Relaxed structures: Zr2AlC

In Zr2AlC, every Zr atom was replaced by Cr, Nb or W. Each began in the structure of Zr2AlC, and the atoms and the lattice relaxed within its symmetry.

Zr2AlC (P63/mmc), relaxed in vdW-DF3-opt1 (Quantum ESPRESSO):
{"group": "P6_3/mmc", "cell": {"a": 3.303, "c": 14.551}, "sites": [["Al", "2c", "1/3", "2/3", 0.25], ["C", "2a", 0, 0, 0], ["Zr", "4f", "1/3", "2/3", 0.5865]]}

Cr2AlC (P63/mmc), relaxed in r2SCAN (our DFT code):
{"group": "P6_3/mmc", "cell": {"a": 2.822, "c": 12.635}, "sites": [["Al", "2c", "1/3", "2/3", 0.25], ["C", "2a", 0, 0, 0], ["Cr", "4f", "1/3", "2/3", 0.5846]]}

Cr2AlC (P63/mmc), relaxed in HSE06 (our DFT code):
{"group": "P6_3/mmc", "cell": {"a": 2.812, "c": 12.448}, "sites": [["Al", "2c", "1/3", "2/3", 0.25], ["C", "2a", 0, 0, 0], ["Cr", "4f", "1/3", "2/3", 0.5847]]}

Nb2AlC (P63/mmc), relaxed in HSE06 (our DFT code):
{"group": "P6_3/mmc", "cell": {"a": 3.099, "c": 13.86}, "sites": [["Al", "2c", "1/3", "2/3", 0.25], ["C", "2a", 0, 0, 0], ["Nb", "4f", "1/3", "2/3", 0.5882]]}

W2AlC (P63/mmc), relaxed in r2SCAN (our DFT code):
{"group": "P6_3/mmc", "cell": {"a": 2.985, "c": 13.66}, "sites": [["Al", "2c", "1/3", "2/3", 0.25], ["C", "2a", 0, 0, 0], ["W", "4f", "1/3", "2/3", 0.5906]]}

W2AlC (P63/mmc), relaxed in PBEsol (our DFT code):
{"group": "P6_3/mmc", "cell": {"a": 2.981, "c": 13.589}, "sites": [["Al", "2c", "1/3", "2/3", 0.25], ["C", "2a", 0, 0, 0], ["W", "4f", "1/3", "2/3", 0.5902]]}

W2AlC (P63/mmc), relaxed in vdW-DF3-opt1 (Quantum ESPRESSO):
{"group": "P6_3/mmc", "cell": {"a": 2.991, "c": 13.653}, "sites": [["Al", "2c", "1/3", "2/3", 0.25], ["C", "2a", 0, 0, 0], ["W", "4f", "1/3", "2/3", 0.5906]]}

W2AlC (P63/mmc), relaxed in HSE06 (our DFT code):
{"group": "P6_3/mmc", "cell": {"a": 2.997, "c": 13.501}, "sites": [["Al", "2c", "1/3", "2/3", 0.25], ["C", "2a", 0, 0, 0], ["W", "4f", "1/3", "2/3", 0.5891]]}

Nb2AlC (P63/mmc), held on the lattice of Zr2AlC, relaxed in r2SCAN (our DFT code):
{"group": "P6_3/mmc", "cell": {"a": 3.318, "c": 14.597}, "sites": [["Al", "2c", "1/3", "2/3", 0.25], ["C", "2a", 0, 0, 0], ["Nb", "4f", "1/3", "2/3", 0.5821]]}

Nb2AlC (P63/mmc), held on the lattice of Zr2AlC, relaxed in PBEsol (our DFT code):
{"group": "P6_3/mmc", "cell": {"a": 3.289, "c": 14.518}, "sites": [["Al", "2c", "1/3", "2/3", 0.25], ["C", "2a", 0, 0, 0], ["Nb", "4f", "1/3", "2/3", 0.5818]]}

Nb2AlC (P63/mmc), held on the lattice of Zr2AlC, relaxed in HSE06 (our DFT code):
{"group": "P6_3/mmc", "cell": {"a": 3.31, "c": 14.548}, "sites": [["Al", "2c", "1/3", "2/3", 0.25], ["C", "2a", 0, 0, 0], ["Nb", "4f", "1/3", "2/3", 0.5812]]}
